Cu2CdSnSeTe3 (Aem2)

This crystal was modelled from Cu2CdSnSeTe3 (Cm) by rearranging the Se and Te atoms into a pattern of space group Aem2.

r2SCAN: meta-GGA DFT (VASP), gave the structure
HSE06: hybrid DFT (VASP), at the r2SCAN geometry
PBEsol: plane-wave DFT (GPAW), relaxed for itself
MACE-MPA-0: machine-learned potential, relaxed for itself

Computing times, on virtual CPUs of a shared Intel Xeon server
Method | k-points | One run
r2SCAN (VASP) | 4×4×4 | not given
r2SCAN (GPAW) | 4×4×4 | 29 min on 8 CPUs
PBEsol (GPAW) | 4×4×4 | 3.8 min on 8 CPUs
HSE06 (VASP) | 2×2×2 | not given
MACE-MPA-0 | n/a | under 1 s on 1 CPU
One run is the wall time to compute the 16-atom cell from scratch, at fixed geometry with those k-points, plus any analysis of its bands, orbitals and charges, which differs between methods.

Spin-orbit coupling is left out of the properties listed below, though the crystal holds Te.

data_Cu2CdSnSeTe3
_symmetry_space_group_name_H-M 'Aem2'
_symmetry_Int_Tables_number 39
_cell_length_a 8.705
_cell_length_b 8.719
_cell_length_c 12.136
_cell_angle_alpha 90
_cell_angle_beta 90
_cell_angle_gamma 90
loop_
_atom_site_label
_atom_site_fract_x
_atom_site_fract_y
_atom_site_fract_z
Cu1 0.5 0 0.2314
Cu2 0 0 0.2528
Se1 0.0067 0.25 0.3484
Te1 0.4964 0.25 0.3438
Cd1 0.2397 0.25 0.9819
Sn1 0.24 0.25 0.484
Te2 0.2426 0.0016 0.6292

Cd has 1 Se at 2.69 and 3 Te at 2.83 to 2.84 Å; Sn has 1 Se at 2.61 and 3 Te at 2.79 to 2.81 Å.

At 0 K, MACE-MPA-0 finds no imaginary vibration at the zone centre.

Method | Band gap (eV) | Formation energy (eV/atom) | Volume per atom (Å³) | Bulk modulus (GPa)
r2SCAN | 0.07 | −0.311 | 28.79 | n/a
HSE06 | 0.63 | n/a | n/a | n/a
PBEsol | 0.00 | −0.207 | 27.95 | n/a
MACE-MPA-0 | n/a | −0.273 | 29.75 | 42

The r2SCAN gap is so narrow that the bands may be crossed or inverted.